Relaxed structures: PtN2O2

In PtN2O2 at 3 GPa, every N atom was replaced by P or As. Each began in the structure of PtN2O2, and the atoms and the lattice relaxed at 3 GPa within its symmetry.

PtN2O2 (R-3m), at 3 GPa, relaxed in r2SCAN+rVV10 (our DFT code) (doubtful):
{"group": "R-3m", "cell": {"a": 3.118, "c": 22.02}, "sites": [["N", "6c", 0, 0, 0.4752], ["O", "6c", 0, 0, 0.2914], ["Pt", "3a", 0, 0, 0]]}

PtN2O2 (R-3m), at 3 GPa, relaxed in rVV10 (our DFT code):
{"group": "R-3m", "cell": {"a": 3.181, "c": 21.898}, "sites": [["N", "6c", 0, 0, 0.4748], ["O", "6c", 0, 0, 0.2904], ["Pt", "3a", 0, 0, 0]]}

PtN2O2 (R-3m), at 3 GPa, relaxed in LDA (SIESTA):
{"group": "R-3m", "cell": {"a": 3.102, "c": 20.631}, "sites": [["N", "6c", 0, 0, 0.4727], ["O", "6c", 0, 0, 0.2889], ["Pt", "3a", 0, 0, 0]]}

PtP2O2 (R-3m), at 3 GPa, relaxed in r2SCAN+rVV10 (our DFT code) (doubtful):
{"group": "R-3m", "cell": {"a": 2.982, "c": 28.569}, "sites": [["O", "6c", 0, 0, 0.2975], ["P", "6c", 0, 0, 0.4625], ["Pt", "3a", 0, 0, 0]]}

PtP2O2 (R-3m), at 3 GPa, relaxed in rVV10 (our DFT code):
{"group": "R-3m", "cell": {"a": 3.056, "c": 28.432}, "sites": [["O", "6c", 0, 0, 0.2969], ["P", "6c", 0, 0, 0.462], ["Pt", "3a", 0, 0, 0]]}

PtAs2O2 (R-3m), at 3 GPa, relaxed in r2SCAN+rVV10 (our DFT code):
{"group": "R-3m", "cell": {"a": 3.022, "c": 29.251}, "sites": [["As", "6c", 0, 0, 0.4586], ["O", "6c", 0, 0, 0.299], ["Pt", "3a", 0, 0, 0]]}

PtAs2O2 (R-3m), at 3 GPa, relaxed in rVV10 (our DFT code):
{"group": "R-3m", "cell": {"a": 3.106, "c": 29.097}, "sites": [["As", "6c", 0, 0, 0.4579], ["O", "6c", 0, 0, 0.2985], ["Pt", "3a", 0, 0, 0]]}

PtAs2O2 (R-3m), at 3 GPa, relaxed in LDA (SIESTA):
{"group": "R-3m", "cell": {"a": 3.008, "c": 28.209}, "sites": [["As", "6c", 0, 0, 0.4564], ["O", "6c", 0, 0, 0.2975], ["Pt", "3a", 0, 0, 0]]}
